Relaxed structures: ZnFe2Se4

In ZnFe2Se4, the spins of the Fe atoms were started parallel, alternating in sign from one plane of Fe to the next, or absent. Indices refer to the conventional cell of the ordered crystal (Fd-3m). The atoms, the lattice and the sizes of the moments relaxed in each state.

ZnFe2Se4 (Fd-3m), spins ferromagnetic, relaxed in PBE (VASP):
{"group": "Fd-3m", "origin": 2, "cell": {"a": 10.235}, "sites": [["Fe", "16d", 0, 0, 0.5], ["Se", "32e", 0.0142, 0.0142, 0.7358], ["Zn", "8a", 0.125, 0.125, 0.125]]}

ZnFe2Se4 (started in Fd-3m), spins alternating (001) planes, relaxed in PBE (VASP):
{"group": "Imma", "cell": {"a": 7.177, "b": 7.273, "c": 10.306}, "sites": [["Fe", "4a", 0, 0, 0], ["Fe", "4d", 0.25, 0.25, 0.75], ["Se", "8h", 0, 0.0251, 0.7665], ["Se", "8i", 0.2212, 0.25, 0.9854], ["Zn", "4e", 0, 0.25, 0.3751]]}

ZnFe2Se4 (Fd-3m), no spin, relaxed in PBE (VASP):
{"group": "Fd-3m", "origin": 2, "cell": {"a": 10.177}, "sites": [["Fe", "16c", 0, 0, 0], ["Se", "32e", 0.0142, 0.0142, 0.2358], ["Zn", "8b", 0.125, 0.125, 0.625]]}
